Relaxed structures: Ba2CuO3

In Ba2CuO3, one Ba atom in 10 was replaced by Ce or Er. All runs used one cell of 30 atoms, in which the atoms and the lattice relaxed.

Ce substituting for Ba in Ba2CuO3 (Immm), 1 in 10, relaxed in r2SCAN (our DFT code):
30
Lattice="7.3715 -4.0884 0 5.5286 2.0443 -6.7154 5.5286 2.0443 6.7154" pbc="T T T"
Cu 12.846 -2.004 -6.699
Ba 7.36 -0.044 -4.791
Ba 11.057 0 -4.792
O 5.591 2.046 -4.778
O 11.057 0 -2.311
Ba 9.218 -2.033 -1.97
Ba 12.887 -2.043 -1.994
O 7.18 -0.127 -1.977
O 14.934 0.128 -1.977
Ba 9.228 2.044 -1.994
O 3.898 -0.15 -1.913
Cu 11.057 0 -0.22
O 7.248 -1.93 -0.079
O 7.371 2.044 -0.08
O 11.021 -1.854 -0.01
Cu 3.74 -0.041 0.017
Cu 7.293 0.041 -0.021
Cu 14.822 -0.041 -0.021
O 11.094 1.854 -0.01
Ba 9.225 -2 1.924
Ba 12.846 -1.988 1.923
O 14.756 -0.071 1.948
O 3.624 -0.001 1.938
O 7.359 0.072 1.948
Ba 9.269 1.988 1.923
O 11.057 0 2.89
Ba 7.368 -0.011 4.745
O 12.687 -1.894 4.802
Ce 11.057 0 4.943
O 9.338 -0.114 6.637

Ce substituting for Ba in Ba2CuO3 (Immm), 1 in 10, relaxed in PBEsol (VASP):
30
Lattice="7.3023 -4.0445 0 5.4777 2.0241 -6.6461 5.4777 2.0241 6.6461" pbc="T T T"
Ba 7.292 -0.043 -4.737
Ba 10.955 0.002 -4.74
O 5.539 2.02 -4.699
O 10.955 0.002 -2.278
Ba 9.132 -2.019 -1.956
Ba 12.774 -2.022 -1.976
O 7.106 -0.146 -1.97
O 14.803 0.15 -1.97
Ba 9.135 2.026 -1.976
O 3.868 -0.143 -1.92
Cu 10.955 0.002 -0.229
O 7.19 -1.948 -0.078
O 7.303 2.024 -0.075
O 10.923 -1.863 -0.011
Cu 3.71 -0.016 0.018
Cu 7.221 0.03 -0.015
Cu 14.688 -0.026 -0.015
Cu 18.199 0.021 0.018
O 10.987 1.867 -0.011
Ba 9.139 -1.977 1.909
Ba 12.729 -1.962 1.909
O 3.591 0.005 1.947
Ba 9.18 1.967 1.909
O 14.624 -0.059 1.954
O 7.286 0.063 1.954
O 10.955 0.002 2.815
O 12.564 -1.877 4.726
Ba 7.3 0 4.69
Ce 10.955 0.002 4.882
O 9.242 -0.072 6.568
